Relaxed structures: Ca3Pd2Ag

In Ca3Pd2Ag, one Ag atom in 4 was replaced by Mg, Cu or Au. All runs used one cell of 24 atoms, in which the atoms and the lattice relaxed.

Ca3Pd2Ag (P4/mmm), relaxed in r2SCAN (our DFT code):
{"group": "P4/mmm", "cell": {"a": 3.558, "c": 10.759}, "sites": [["Ag", "1d", 0.5, 0.5, 0.5], ["Ca", "1a", 0, 0, 0], ["Ca", "2g", 0, 0, 0.3182], ["Pd", "2h", 0.5, 0.5, 0.1604]]}

Ca3Pd2Ag (P4/mmm), relaxed in PBEsol (our DFT code):
{"group": "P4/mmm", "cell": {"a": 3.519, "c": 10.646}, "sites": [["Ag", "1d", 0.5, 0.5, 0.5], ["Ca", "1a", 0, 0, 0], ["Ca", "2g", 0, 0, 0.3187], ["Pd", "2h", 0.5, 0.5, 0.1607]]}

Ca3Pd2Ag (P4/mmm), relaxed in N12 (VASP):
{"group": "P4/mmm", "cell": {"a": 3.541, "c": 10.736}, "sites": [["Ag", "1d", 0.5, 0.5, 0.5], ["Ca", "1a", 0, 0, 0], ["Ca", "2g", 0, 0, 0.3185], ["Pd", "2h", 0.5, 0.5, 0.1602]]}

Ca3Pd2Ag (P4/mmm), relaxed in r2SCAN+SOC (our DFT code):
{"group": "P4/mmm", "cell": {"a": 3.558, "c": 10.753}, "sites": [["Ag", "1d", 0.5, 0.5, 0.5], ["Ca", "1a", 0, 0, 0], ["Ca", "2g", 0, 0, 0.3184], ["Pd", "2h", 0.5, 0.5, 0.1605]]}

Ca3Pd2Ag (P4/mmm), relaxed in HSE06 (our DFT code):
{"group": "P4/mmm", "cell": {"a": 3.594, "c": 10.916}, "sites": [["Ag", "1d", 0.5, 0.5, 0.5], ["Ca", "1a", 0, 0, 0], ["Ca", "2g", 0, 0, 0.3172], ["Pd", "2h", 0.5, 0.5, 0.1603]]}

Ca3Pd2Ag (P4/mmm), relaxed in HISS (our DFT code):
{"group": "P4/mmm", "cell": {"a": 3.605, "c": 10.95}, "sites": [["Ag", "1d", 0.5, 0.5, 0.5], ["Ca", "1a", 0, 0, 0], ["Ca", "2g", 0, 0, 0.3172], ["Pd", "2h", 0.5, 0.5, 0.16]]}

Mg substituting for Ag in Ca3Pd2Ag (P4/mmm), 1 in 4, relaxed in r2SCAN (our DFT code):
{"group": "I4/mmm", "cell": {"a": 7.154, "c": 21.624}, "sites": [["Ag", "2a", 0, 0, 0], ["Ag", "4c", 0, 0.5, 0], ["Ca", "8f", 0.25, 0.25, 0.25], ["Ca", "16m", 0.2456, 0.2456, 0.0927], ["Mg", "2b", 0, 0, 0.5], ["Pd", "4e", 0, 0, 0.1724], ["Pd", "4e", 0, 0, 0.3346], ["Pd", "8g", 0, 0.5, 0.172]]}

Mg substituting for Ag in Ca3Pd2Ag (P4/mmm), 1 in 4, relaxed in PBEsol (our DFT code):
{"group": "I4/mmm", "cell": {"a": 7.076, "c": 21.4}, "sites": [["Ag", "2a", 0, 0, 0], ["Ag", "4c", 0, 0.5, 0], ["Ca", "8f", 0.25, 0.25, 0.25], ["Ca", "16m", 0.2453, 0.2453, 0.0926], ["Mg", "2b", 0, 0, 0.5], ["Pd", "4e", 0, 0, 0.1724], ["Pd", "4e", 0, 0, 0.3342], ["Pd", "8g", 0, 0.5, 0.1717]]}

Mg substituting for Ag in Ca3Pd2Ag (P4/mmm), 1 in 4, relaxed in N12 (VASP):
{"group": "I4/mmm", "cell": {"a": 7.116, "c": 21.611}, "sites": [["Ag", "2a", 0, 0, 0], ["Ag", "4c", 0, 0.5, 0], ["Ca", "8f", 0.25, 0.25, 0.25], ["Ca", "16m", 0.2461, 0.2461, 0.0927], ["Mg", "2b", 0, 0, 0.5], ["Pd", "4e", 0, 0, 0.1725], ["Pd", "4e", 0, 0, 0.3321], ["Pd", "8g", 0, 0.5, 0.1717]]}

Mg substituting for Ag in Ca3Pd2Ag (P4/mmm), 1 in 4, relaxed in r2SCAN+SOC (our DFT code):
{"group": "I4/mmm", "cell": {"a": 7.154, "c": 21.614}, "sites": [["Ag", "2a", 0, 0, 0], ["Ag", "4c", 0, 0.5, 0], ["Ca", "8f", 0.25, 0.25, 0.25], ["Ca", "16m", 0.2455, 0.2455, 0.0926], ["Mg", "2b", 0, 0, 0.5], ["Pd", "4e", 0, 0, 0.1724], ["Pd", "4e", 0, 0, 0.3346], ["Pd", "8g", 0, 0.5, 0.172]]}

Mg substituting for Ag in Ca3Pd2Ag (P4/mmm), 1 in 4, relaxed in HSE06 (our DFT code):
{"group": "I4/mmm", "cell": {"a": 7.216, "c": 21.978}, "sites": [["Ag", "2a", 0, 0, 0], ["Ag", "4c", 0, 0.5, 0], ["Ca", "8f", 0.25, 0.25, 0.25], ["Ca", "16m", 0.2462, 0.2462, 0.0932], ["Mg", "2b", 0, 0, 0.5], ["Pd", "4e", 0, 0, 0.1721], ["Pd", "4e", 0, 0, 0.3341], ["Pd", "8g", 0, 0.5, 0.1718]]}

Mg substituting for Ag in Ca3Pd2Ag (P4/mmm), 1 in 4, relaxed in HISS (our DFT code):
{"group": "I4/mmm", "cell": {"a": 7.233, "c": 22.087}, "sites": [["Ag", "2a", 0, 0, 0], ["Ag", "4c", 0, 0.5, 0], ["Ca", "8f", 0.25, 0.25, 0.25], ["Ca", "16m", 0.2463, 0.2463, 0.0933], ["Mg", "2b", 0, 0, 0.5], ["Pd", "4e", 0, 0, 0.1722], ["Pd", "4e", 0, 0, 0.3338], ["Pd", "8g", 0, 0.5, 0.172]]}

Cu substituting for Ag in Ca3Pd2Ag (P4/mmm), 1 in 4, relaxed in r2SCAN (our DFT code):
{"group": "I4/mmm", "cell": {"a": 7.109, "c": 21.357}, "sites": [["Ag", "2a", 0, 0, 0], ["Ag", "4c", 0, 0.5, 0], ["Ca", "8f", 0.25, 0.25, 0.25], ["Ca", "16m", 0.2476, 0.2476, 0.4104], ["Cu", "2b", 0, 0, 0.5], ["Pd", "4e", 0, 0, 0.1684], ["Pd", "4e", 0, 0, 0.33], ["Pd", "8g", 0, 0.5, 0.1691]]}

Cu substituting for Ag in Ca3Pd2Ag (P4/mmm), 1 in 4, relaxed in PBEsol (our DFT code):
{"group": "I4/mmm", "cell": {"a": 7.034, "c": 21.128}, "sites": [["Ag", "2a", 0, 0, 0], ["Ag", "4c", 0, 0.5, 0], ["Ca", "8f", 0.25, 0.25, 0.25], ["Ca", "16m", 0.2477, 0.2477, 0.4105], ["Cu", "2b", 0, 0, 0.5], ["Pd", "4e", 0, 0, 0.1682], ["Pd", "4e", 0, 0, 0.3302], ["Pd", "8g", 0, 0.5, 0.169]]}

Cu substituting for Ag in Ca3Pd2Ag (P4/mmm), 1 in 4, relaxed in N12 (VASP):
{"group": "I4/mmm", "cell": {"a": 7.074, "c": 21.325}, "sites": [["Ag", "2a", 0, 0, 0], ["Ag", "4c", 0, 0.5, 0], ["Ca", "8f", 0.25, 0.25, 0.25], ["Ca", "16m", 0.2478, 0.2478, 0.4103], ["Cu", "2b", 0, 0, 0.5], ["Pd", "4e", 0, 0, 0.1686], ["Pd", "4e", 0, 0, 0.3298], ["Pd", "8g", 0, 0.5, 0.1693]]}

Cu substituting for Ag in Ca3Pd2Ag (P4/mmm), 1 in 4, relaxed in r2SCAN+SOC (our DFT code):
{"group": "I4/mmm", "cell": {"a": 7.108, "c": 21.347}, "sites": [["Ag", "2a", 0, 0, 0], ["Ag", "4c", 0, 0.5, 0], ["Ca", "8f", 0.25, 0.25, 0.25], ["Ca", "16m", 0.2476, 0.2476, 0.4105], ["Cu", "2b", 0, 0, 0.5], ["Pd", "4e", 0, 0, 0.1684], ["Pd", "4e", 0, 0, 0.3301], ["Pd", "8g", 0, 0.5, 0.1691]]}

Cu substituting for Ag in Ca3Pd2Ag (P4/mmm), 1 in 4, relaxed in HSE06 (our DFT code):
{"group": "I4/mmm", "cell": {"a": 7.181, "c": 21.701}, "sites": [["Ag", "2a", 0, 0, 0], ["Ag", "4c", 0, 0.5, 0], ["Ca", "8f", 0.25, 0.25, 0.25], ["Ca", "16m", 0.2482, 0.2482, 0.4096], ["Cu", "2b", 0, 0, 0.5], ["Pd", "4e", 0, 0, 0.1687], ["Pd", "4e", 0, 0, 0.33], ["Pd", "8g", 0, 0.5, 0.1693]]}

Cu substituting for Ag in Ca3Pd2Ag (P4/mmm), 1 in 4, relaxed in HISS (our DFT code):
{"group": "I4/mmm", "cell": {"a": 7.199, "c": 21.792}, "sites": [["Ag", "2a", 0, 0, 0], ["Ag", "4c", 0, 0.5, 0], ["Ca", "8f", 0.25, 0.25, 0.25], ["Ca", "16m", 0.2482, 0.2482, 0.4097], ["Cu", "2b", 0, 0, 0.5], ["Pd", "4e", 0, 0, 0.1688], ["Pd", "4e", 0, 0, 0.3298], ["Pd", "8g", 0, 0.5, 0.1694]]}

Au substituting for Ag in Ca3Pd2Ag (P4/mmm), 1 in 4, relaxed in r2SCAN (our DFT code):
{"group": "I4/mmm", "cell": {"a": 7.114, "c": 21.404}, "sites": [["Ag", "2a", 0, 0, 0], ["Ag", "4c", 0, 0.5, 0], ["Au", "2b", 0, 0, 0.5], ["Ca", "8f", 0.25, 0.25, 0.25], ["Ca", "16m", 0.2479, 0.2479, 0.4101], ["Pd", "4e", 0, 0, 0.1688], ["Pd", "4e", 0, 0, 0.3287], ["Pd", "8g", 0, 0.5, 0.1689]]}

Au substituting for Ag in Ca3Pd2Ag (P4/mmm), 1 in 4, relaxed in PBEsol (our DFT code):
{"group": "I4/mmm", "cell": {"a": 7.039, "c": 21.173}, "sites": [["Ag", "2a", 0, 0, 0], ["Ag", "4c", 0, 0.5, 0], ["Au", "2b", 0, 0, 0.5], ["Ca", "8f", 0.25, 0.25, 0.25], ["Ca", "16m", 0.248, 0.248, 0.4102], ["Pd", "4e", 0, 0, 0.1688], ["Pd", "4e", 0, 0, 0.329], ["Pd", "8g", 0, 0.5, 0.169]]}

Au substituting for Ag in Ca3Pd2Ag (P4/mmm), 1 in 4, relaxed in N12 (VASP):
{"group": "I4/mmm", "cell": {"a": 7.079, "c": 21.37}, "sites": [["Ag", "2a", 0, 0, 0], ["Ag", "4c", 0, 0.5, 0], ["Au", "2b", 0, 0, 0.5], ["Ca", "8f", 0.25, 0.25, 0.25], ["Ca", "16m", 0.2482, 0.2482, 0.4101], ["Pd", "4e", 0, 0, 0.1691], ["Pd", "4e", 0, 0, 0.329], ["Pd", "8g", 0, 0.5, 0.1693]]}

Au substituting for Ag in Ca3Pd2Ag (P4/mmm), 1 in 4, relaxed in r2SCAN+SOC (our DFT code):
{"group": "I4/mmm", "cell": {"a": 7.112, "c": 21.362}, "sites": [["Ag", "2a", 0, 0, 0], ["Ag", "4c", 0, 0.5, 0], ["Au", "2b", 0, 0, 0.5], ["Ca", "8f", 0.25, 0.25, 0.25], ["Ca", "16m", 0.2475, 0.2475, 0.4104], ["Pd", "4e", 0, 0, 0.1687], ["Pd", "4e", 0, 0, 0.3287], ["Pd", "8g", 0, 0.5, 0.1689]]}

Au substituting for Ag in Ca3Pd2Ag (P4/mmm), 1 in 4, relaxed in HSE06 (our DFT code):
{"group": "I4/mmm", "cell": {"a": 7.183, "c": 21.713}, "sites": [["Ag", "2a", 0, 0, 0], ["Ag", "4c", 0, 0.5, 0], ["Au", "2b", 0, 0, 0.5], ["Ca", "8f", 0.25, 0.25, 0.25], ["Ca", "16m", 0.2478, 0.2478, 0.4097], ["Pd", "4e", 0, 0, 0.1689], ["Pd", "4e", 0, 0, 0.3287], ["Pd", "8g", 0, 0.5, 0.1689]]}

Au substituting for Ag in Ca3Pd2Ag (P4/mmm), 1 in 4, relaxed in HISS (our DFT code):
{"group": "I4/mmm", "cell": {"a": 7.206, "c": 21.762}, "sites": [["Ag", "2a", 0, 0, 0], ["Ag", "4c", 0, 0.5, 0], ["Au", "2b", 0, 0, 0.5], ["Ca", "8f", 0.25, 0.25, 0.25], ["Ca", "16m", 0.2477, 0.2477, 0.4098], ["Pd", "4e", 0, 0, 0.169], ["Pd", "4e", 0, 0, 0.3284], ["Pd", "8g", 0, 0.5, 0.169]]}
